Relaxed structures: Ti4NbCN4

In Ti4NbCN4, every Ti atom was replaced by V, Zr or Hf. Each began in the structure of Ti4NbCN4, and the atoms and the lattice relaxed within its symmetry.

Ti4NbCN4 (R3m), relaxed in PBEsol (VASP):
{"group": "R3m", "cell": {"a": 3.004, "c": 37.116}, "sites": [["C", "3a", 0, 0, 0.3011], ["N", "3a", 0, 0, 0.0992], ["N", "3a", 0, 0, 0.4969], ["N", "3a", 0, 0, 0.701], ["N", "3a", 0, 0, 0.9016], ["Nb", "3a", 0, 0, 0.1993], ["Ti", "3a", 0, 0, 0.0008], ["Ti", "3a", 0, 0, 0.3999], ["Ti", "3a", 0, 0, 0.6017], ["Ti", "3a", 0, 0, 0.7986]]}

V4NbCN4 (R3m), unstable to distortion according to a learned potential, relaxed in PBEsol (VASP):
{"group": "R3m", "cell": {"a": 2.931, "c": 36.114}, "sites": [["C", "3a", 0, 0, 0.3023], ["N", "3a", 0, 0, 0.098], ["N", "3a", 0, 0, 0.4947], ["N", "3a", 0, 0, 0.7011], ["N", "3a", 0, 0, 0.9037], ["Nb", "3a", 0, 0, 0.1993], ["V", "3a", 0, 0, 0.4009], ["V", "3a", 0, 0, 0.6049], ["V", "3a", 0, 0, 0.7953], ["V", "3a", 0, 0, 0.9997]]}

Zr4NbCN4 (R3m), relaxed in PBEsol (VASP):
{"group": "R3m", "cell": {"a": 3.215, "c": 39.246}, "sites": [["C", "3a", 0, 0, 0.7011], ["N", "3a", 0, 0, 0.103], ["N", "3a", 0, 0, 0.2988], ["N", "3a", 0, 0, 0.4985], ["N", "3a", 0, 0, 0.8985], ["Nb", "3a", 0, 0, 0.801], ["Zr", "3a", 0, 0, 0.0003], ["Zr", "3a", 0, 0, 0.1981], ["Zr", "3a", 0, 0, 0.4016], ["Zr", "3a", 0, 0, 0.599]]}

Hf4NbCN4 (R3m), relaxed in PBEsol (VASP):
{"group": "R3m", "cell": {"a": 3.178, "c": 38.862}, "sites": [["C", "3a", 0, 0, 0.2993], ["Hf", "3a", 0, 0, 0.4007], ["Hf", "3a", 0, 0, 0.5989], ["Hf", "3a", 0, 0, 0.8015], ["Hf", "3a", 0, 0, 0.9997], ["N", "3a", 0, 0, 0.1011], ["N", "3a", 0, 0, 0.4998], ["N", "3a", 0, 0, 0.7012], ["N", "3a", 0, 0, 0.8986], ["Nb", "3a", 0, 0, 0.1992]]}

Hf4NbCN4 (R3m), held on the lattice of Ti4NbCN4, relaxed in r2SCAN (VASP):
{"group": "R3m", "cell": {"a": 3.025, "c": 37.451}, "sites": [["C", "3a", 0, 0, 0.2995], ["Hf", "3a", 0, 0, 0.4007], ["Hf", "3a", 0, 0, 0.599], ["Hf", "3a", 0, 0, 0.8012], ["Hf", "3a", 0, 0, 0.9999], ["N", "3a", 0, 0, 0.1009], ["N", "3a", 0, 0, 0.4997], ["N", "3a", 0, 0, 0.701], ["N", "3a", 0, 0, 0.8988], ["Nb", "3a", 0, 0, 0.1992]]}

Hf4NbCN4 (R3m), held on the lattice of Ti4NbCN4, relaxed in PBEsol (VASP):
{"group": "R3m", "cell": {"a": 3.003, "c": 37.117}, "sites": [["C", "3a", 0, 0, 0.2994], ["Hf", "3a", 0, 0, 0.4008], ["Hf", "3a", 0, 0, 0.5989], ["Hf", "3a", 0, 0, 0.8011], ["Hf", "3a", 0, 0, 0], ["N", "3a", 0, 0, 0.101], ["N", "3a", 0, 0, 0.5002], ["N", "3a", 0, 0, 0.7009], ["N", "3a", 0, 0, 0.8985], ["Nb", "3a", 0, 0, 0.1993]]}
